Relaxed structures: NiFe

Films of NiFe with (100) faces were cut to different thicknesses. Each has the bulk's composition, and bare surfaces. Indices refer to the conventional cell of the ordered crystal (P4/nmm). On the cubic axes of the simpler crystal in which Fe and Ni aren't told apart, (100) is of the type {110}. The in-plane lattice was held at the bulk's, and all atoms relaxed.

The (100) surface of NiFe (P4/nmm), 3.7 Å film, spin-polarized, relaxed in PBE (VASP):
6
Lattice="2.4866 0 0 0 7.2993 0 0 0 15.4866" pbc="T T F"
Ni 0.622 2.739 6.572
Fe 0.622 6.36 6.604
Fe 1.865 0.981 7.743
Ni 1.865 4.515 7.743
Ni 0.622 2.739 8.914
Fe 0.622 6.36 8.883

The (100) surface of NiFe (P4/nmm), 5.0 Å film, spin-polarized, relaxed in PBE (VASP):
8
Lattice="2.4866 0 0 0 7.2993 0 0 0 16.7298" pbc="T T F"
Ni 0.622 2.765 6.573
Fe 0.622 6.383 6.649
Fe 1.865 0.984 7.675
Ni 1.865 4.539 7.674
Ni 0.622 2.76 9.056
Fe 0.622 6.315 9.055
Fe 1.865 0.916 10.081
Ni 1.865 4.534 10.157

The (100) surface of NiFe (P4/nmm), 6.2 Å film, spin-polarized, relaxed in PBE (VASP):
10
Lattice="2.4866 0 0 0 7.2993 0 0 0 17.9731" pbc="T T F"
Ni 0.622 2.742 6.582
Fe 0.622 6.362 6.595
Fe 1.865 0.962 7.679
Ni 1.865 4.539 7.665
Ni 0.622 2.744 8.987
Fe 0.622 6.337 8.987
Fe 1.865 0.962 10.294
Ni 1.865 4.539 10.309
Ni 0.622 2.742 11.391
Fe 0.622 6.362 11.378

The (100) surface of NiFe (P4/nmm), 7.5 Å film, spin-polarized, relaxed in PBE (VASP):
12
Lattice="2.4866 0 0 0 7.2993 0 0 0 19.2164" pbc="T T F"
Ni 0.622 2.758 6.571
Fe 0.622 6.391 6.629
Fe 1.865 0.988 7.7
Ni 1.865 4.55 7.689
Ni 0.622 2.761 8.985
Fe 0.622 6.345 9.002
Fe 1.865 0.954 10.214
Ni 1.865 4.538 10.232
Ni 0.622 2.75 11.527
Fe 0.622 6.311 11.516
Fe 1.865 0.908 12.587
Ni 1.865 4.541 12.645
